Relaxed structures: NaCuF3

Films of NaCuF3 with (001) faces were cut to different thicknesses. Each has the bulk's composition, and bare surfaces. The in-plane lattice was held at the bulk's, and all atoms relaxed.

NaCuF3 (Pnma), spin-polarized, relaxed in PBEsol (doubtful: it relaxed to a cell whose proportions differ from the given one's by over 8%):
{"group": "Pnma", "cell": {"a": 5.551, "b": 7.697, "c": 5.373}, "sites": [["Cu", "4a", 0, 0, 0], ["F", "4c", 0.0317, 0.75, 0.9031], ["F", "8d", 0.2041, 0.5505, 0.2991], ["Na", "4c", 0.0554, 0.25, 0.5151]]}

NaCuF3 (Pnma), spin-polarized, relaxed in r2SCAN:
{"group": "Pnma", "cell": {"a": 5.809, "b": 7.439, "c": 5.369}, "sites": [["Cu", "4a", 0, 0, 0], ["F", "4c", 0.0378, 0.75, 0.888], ["F", "8d", 0.1725, 0.5526, 0.2884], ["Na", "4c", 0.0753, 0.25, 0.5175]]}

NaCuF3 (Pnma), spin-polarized, relaxed in r2SCAN+D4:
{"group": "Pnma", "cell": {"a": 5.791, "b": 7.427, "c": 5.349}, "sites": [["Cu", "4a", 0, 0, 0], ["F", "4c", 0.0384, 0.75, 0.887], ["F", "8d", 0.1727, 0.553, 0.2894], ["Na", "4c", 0.0756, 0.25, 0.5179]]}

The (001) surface of NaCuF3 (Pnma), 5.4 Å film, spin-polarized, relaxed in HSE06:
20
Lattice="5.9007 0 0 0 7.4758 0 0 0 17.8433" pbc="T T F"
F 4.169 3.979 6.852
F 4.169 7.234 6.852
F 5.64 1.869 7.156
Na 3.23 1.869 7.3
Cu 5.84 0.017 7.591
Cu 5.84 3.721 7.591
Na 2.823 5.607 7.562
F 0.253 5.607 7.955
F 1.72 0.28 8.138
F 1.72 3.458 8.138
F 4.67 0.28 9.706
F 4.67 3.458 9.706
F 3.204 5.607 9.888
Cu 2.89 0.017 10.252
Cu 2.89 3.721 10.252
Na 5.774 5.607 10.281
Na 0.279 1.869 10.544
F 2.689 1.869 10.687
F 1.219 3.979 10.991
F 1.219 7.234 10.991

The (001) surface of NaCuF3 (Pnma), 5.4 Å film, spin-polarized, relaxed in PBEsol:
20
Lattice="5.5513 0 0 0 7.6974 0 0 0 17.8433" pbc="T T F"
F 3.878 4.029 6.719
F 3.878 7.517 6.719
F 5.376 1.924 7.279
Na 2.997 1.924 7.372
Cu 5.488 0.012 7.57
Cu 5.488 3.837 7.57
Na 2.73 5.773 7.583
F 0.18 5.773 7.837
F 1.646 0.217 8.277
F 1.646 3.632 8.277
F 4.421 0.217 9.566
F 4.421 3.632 9.566
F 2.956 5.773 10.007
Cu 2.712 0.012 10.273
Cu 2.712 3.837 10.273
Na 5.506 5.773 10.26
Na 0.222 1.924 10.471
F 2.601 1.924 10.564
F 1.102 4.029 11.125
F 1.102 7.517 11.125

The (001) surface of NaCuF3 (Pnma), 5.4 Å film, spin-polarized, relaxed in r2SCAN:
20
Lattice="5.8099 0 0 0 7.44 0 0 0 17.8433" pbc="T T F"
F 4.087 3.973 6.879
F 4.087 7.187 6.879
F 5.566 1.86 7.114
Na 3.201 1.86 7.349
Cu 5.748 0.024 7.623
Cu 5.748 3.696 7.623
Na 2.731 5.58 7.584
F 0.293 5.58 7.973
F 1.7 0.314 8.212
F 1.7 3.406 8.212
F 4.604 0.314 9.632
F 4.604 3.406 9.632
F 3.198 5.58 9.87
Cu 2.843 0.024 10.22
Cu 2.843 3.696 10.22
Na 5.636 5.58 10.259
Na 0.296 1.86 10.494
F 2.661 1.86 10.729
F 1.182 3.973 10.964
F 1.182 7.187 10.964

The (001) surface of NaCuF3 (Pnma), 5.4 Å film, spin-polarized, relaxed in r2SCAN+D4:
20
Lattice="5.7903 0 0 0 7.424 0 0 0 17.8433" pbc="T T F"
F 4.071 3.965 6.875
F 4.071 7.171 6.875
F 5.555 1.856 7.098
Na 3.186 1.856 7.335
Cu 5.728 0.026 7.625
Cu 5.728 3.686 7.625
Na 2.719 5.568 7.585
F 0.292 5.568 7.982
F 1.696 0.318 8.219
F 1.696 3.394 8.219
F 4.592 0.318 9.624
F 4.592 3.394 9.624
F 3.188 5.568 9.861
Cu 2.833 0.026 10.218
Cu 2.833 3.686 10.218
Na 5.614 5.568 10.258
Na 0.291 1.856 10.508
F 2.659 1.856 10.746
F 1.176 3.965 10.969
F 1.176 7.171 10.969

The (001) surface of NaCuF3 (Pnma), 8.1 Å film, spin-polarized, relaxed in HSE06:
30
Lattice="5.9007 0 0 0 7.4758 0 0 0 20.5301" pbc="T T F"
F 4.113 3.978 6.766
F 4.113 7.235 6.766
F 5.618 1.869 7.011
Na 3.183 1.869 7.257
Cu 5.79 0.023 7.499
Cu 5.79 3.715 7.499
Na 2.768 5.607 7.497
F 0.216 5.607 7.859
F 1.64 0.309 8.141
F 1.64 3.428 8.141
F 4.654 0.325 9.539
F 4.654 3.413 9.539
F 3.225 5.607 9.79
Na 5.637 5.607 10.207
Cu 2.95 0 10.265
Na 0.263 1.869 10.324
Cu 2.95 3.738 10.265
F 2.676 1.869 10.74
F 1.247 4.063 10.991
F 1.247 7.151 10.991
F 4.261 4.047 12.389
F 4.261 7.166 12.389
F 5.684 1.869 12.671
Na 3.133 1.869 13.033
Cu 0.111 3.761 13.031
Cu 0.111 7.453 13.031
Na 2.718 5.607 13.273
F 0.283 5.607 13.519
F 1.787 0.24 13.764
F 1.787 3.497 13.764

The (001) surface of NaCuF3 (Pnma), 8.1 Å film, spin-polarized, relaxed in r2SCAN:
30
Lattice="5.8099 0 0 0 7.44 0 0 0 20.5301" pbc="T T F"
F 4.051 3.97 6.826
F 4.051 7.19 6.826
F 5.558 1.86 7.041
Na 3.179 1.86 7.38
Na 2.692 5.58 7.541
Cu 5.714 0.025 7.576
Cu 5.714 3.695 7.576
F 0.263 5.58 7.936
F 1.632 0.34 8.268
F 1.632 3.38 8.268
F 4.593 0.356 9.515
F 4.593 3.364 9.515
F 3.195 5.58 9.771
Cu 2.905 0 10.265
Na 0.316 1.86 10.27
Cu 2.905 3.72 10.265
Na 5.494 5.58 10.26
F 2.615 1.86 10.759
F 1.217 4.076 11.015
F 1.217 7.084 11.015
F 4.178 4.06 12.262
F 4.178 7.1 12.262
F 5.547 1.86 12.594
Na 3.118 1.86 12.989
Cu 0.096 3.745 12.954
Cu 0.096 7.415 12.954
Na 2.631 5.58 13.15
F 0.252 5.58 13.489
F 1.759 0.25 13.704
F 1.759 3.47 13.704

The (001) surface of NaCuF3 (Pnma), 8.1 Å film, spin-polarized, relaxed in r2SCAN+D4:
30
Lattice="5.7903 0 0 0 7.424 0 0 0 20.5301" pbc="T T F"
F 4.023 3.961 6.83
F 4.023 7.175 6.83
F 5.539 1.856 7.029
Na 3.152 1.856 7.371
Na 2.669 5.568 7.545
Cu 5.685 0.026 7.584
Cu 5.685 3.686 7.584
F 0.255 5.568 7.945
F 1.619 0.345 8.283
F 1.619 3.367 8.283
F 4.58 0.359 9.514
F 4.58 3.353 9.514
F 3.183 5.568 9.763
Cu 2.895 0 10.265
Na 0.322 1.856 10.263
Cu 2.895 3.712 10.265
Na 5.468 5.568 10.267
F 2.607 1.856 10.767
F 1.21 4.071 11.017
F 1.21 7.065 11.017
F 4.172 4.057 12.247
F 4.172 7.079 12.247
F 5.535 1.856 12.585
Cu 0.106 3.738 12.946
Cu 0.106 7.398 12.946
Na 3.122 1.856 12.986
Na 2.638 5.568 13.159
F 0.252 5.568 13.501
F 1.767 0.249 13.7
F 1.767 3.463 13.7

The (001) surface of NaCuF3 (Pnma), 10.7 Å film, spin-polarized, relaxed in HSE06:
40
Lattice="5.9007 0 0 0 7.4758 0 0 0 23.2169" pbc="T T F"
F 4.087 3.975 6.72
F 4.087 7.239 6.72
F 5.612 1.869 6.912
Na 3.151 1.869 7.185
Cu 5.772 0.029 7.44
Cu 5.772 3.709 7.44
Na 2.743 5.607 7.444
F 0.23 5.607 7.772
F 1.609 0.331 8.118
F 1.609 3.407 8.118
F 4.713 0.327 9.47
F 4.713 3.411 9.47
F 3.267 5.607 9.704
Na 5.709 5.607 10.14
Na 0.371 1.869 10.195
Cu 3.022 3.742 10.226
Cu 3.022 7.472 10.226
F 2.739 1.869 10.698
F 1.338 4.094 10.999
F 1.338 7.12 10.999
F 4.288 4.094 12.218
F 4.288 7.12 12.218
F 5.689 1.869 12.519
Na 3.321 1.869 13.022
Cu 0.071 3.742 12.991
Cu 0.071 7.472 12.991
Na 2.758 5.607 13.077
F 0.317 5.607 13.513
F 1.763 0.327 13.747
F 1.763 3.411 13.747
F 4.56 0.331 15.099
F 4.56 3.407 15.099
F 3.18 5.607 15.445
Cu 2.822 0.029 15.777
Cu 2.822 3.709 15.777
Na 5.694 5.607 15.773
Na 0.201 1.869 16.032
F 2.661 1.869 16.305
F 1.137 3.975 16.497
F 1.137 7.239 16.497

The (001) surface of NaCuF3 (Pnma), 10.7 Å film, spin-polarized, relaxed in PBEsol (doubtful):
40
Lattice="5.5513 0 0 0 7.6974 0 0 0 23.2169" pbc="T T F"
F 3.951 3.974 6.616
F 3.951 7.572 6.616
F 5.527 1.924 7.253
Cu 0.008 0.017 7.477
Na 3.12 1.924 7.487
Cu 0.008 3.832 7.477
Na 2.837 5.773 7.453
F 0.164 5.773 7.683
F 1.65 0.196 8.325
F 1.65 3.653 8.325
F 4.35 0.331 9.371
F 4.35 3.518 9.371
F 2.962 5.773 9.768
Cu 2.715 3.86 10.246
Na 5.267 5.773 10.173
Cu 2.715 7.687 10.246
Na 0.146 1.924 10.273
F 2.443 1.924 10.661
F 1.073 4.198 11.14
F 1.073 7.348 11.14
F 3.849 4.198 12.077
F 3.849 7.348 12.077
F 5.218 1.924 12.556
Na 2.922 1.924 12.944
Cu 5.491 3.86 12.971
Na 2.492 5.773 13.044
Cu 5.491 7.687 12.971
F 0.186 5.773 13.449
F 1.575 0.331 13.846
F 1.575 3.518 13.846
F 4.426 0.196 14.892
F 4.426 3.653 14.892
F 2.939 5.773 15.534
Cu 2.783 0.017 15.739
Na 0.345 1.924 15.73
Cu 2.783 3.832 15.739
Na 0.061 5.773 15.764
F 2.751 1.924 15.964
F 1.175 3.974 16.601
F 1.175 7.572 16.601

The (001) surface of NaCuF3 (Pnma), 10.7 Å film, spin-polarized, relaxed in r2SCAN:
40
Lattice="5.8099 0 0 0 7.44 0 0 0 23.2169" pbc="T T F"
F 4.047 3.965 6.806
F 4.047 7.195 6.806
F 5.573 1.86 7.003
Na 3.181 1.86 7.38
Na 2.693 5.58 7.518
Cu 5.712 0.027 7.558
Cu 5.712 3.693 7.558
F 0.274 5.58 7.904
F 1.616 0.353 8.292
F 1.616 3.367 8.292
F 4.614 0.368 9.476
F 4.614 3.352 9.476
F 3.215 5.58 9.726
Na 0.38 1.86 10.195
Cu 2.938 0.001 10.254
Cu 2.938 3.719 10.254
Na 5.522 5.58 10.264
F 2.65 1.86 10.772
F 1.283 4.109 11.072
F 1.283 7.051 11.072
F 4.188 4.109 12.145
F 4.188 7.051 12.145
F 5.555 1.86 12.445
Cu 0.033 0.001 12.962
Na 3.285 1.86 13.022
Cu 0.033 3.719 12.962
Na 2.617 5.58 12.953
F 0.31 5.58 13.491
F 1.709 0.368 13.741
F 1.709 3.352 13.741
F 4.521 0.353 14.925
F 4.521 3.367 14.925
F 3.179 5.58 15.313
Cu 2.807 0.027 15.658
Cu 2.807 3.693 15.658
Na 5.598 5.58 15.698
Na 0.276 1.86 15.837
F 2.668 1.86 16.214
F 1.142 3.965 16.411
F 1.142 7.195 16.411

The (001) surface of NaCuF3 (Pnma), 10.7 Å film, spin-polarized, relaxed in r2SCAN+D4:
40
Lattice="5.7903 0 0 0 7.424 0 0 0 23.2169" pbc="T T F"
F 4.03 3.957 6.815
F 4.03 7.179 6.815
F 5.562 1.856 7.002
Na 3.167 1.856 7.382
Na 2.681 5.568 7.526
Cu 5.692 0.028 7.572
Cu 5.692 3.684 7.572
F 0.274 5.568 7.922
F 1.613 0.357 8.311
F 1.613 3.355 8.311
F 4.602 0.372 9.481
F 4.602 3.34 9.481
F 3.205 5.568 9.726
Na 0.384 1.856 10.197
Cu 2.928 0.001 10.259
Cu 2.928 3.711 10.259
Na 5.499 5.568 10.273
F 2.64 1.856 10.784
F 1.276 4.105 11.078
F 1.276 7.031 11.078
F 4.171 4.105 12.139
F 4.171 7.031 12.139
F 5.535 1.856 12.433
Na 2.603 5.568 12.944
Cu 0.033 0.001 12.957
Na 3.279 1.856 13.02
Cu 0.033 3.711 12.957
F 0.31 5.568 13.491
F 1.706 0.372 13.736
F 1.706 3.34 13.736
F 4.509 0.357 14.906
F 4.509 3.355 14.906
F 3.169 5.568 15.294
Cu 2.797 0.028 15.645
Cu 2.797 3.684 15.645
Na 5.576 5.568 15.691
Na 0.271 1.856 15.835
F 2.667 1.856 16.215
F 1.135 3.957 16.402
F 1.135 7.179 16.402
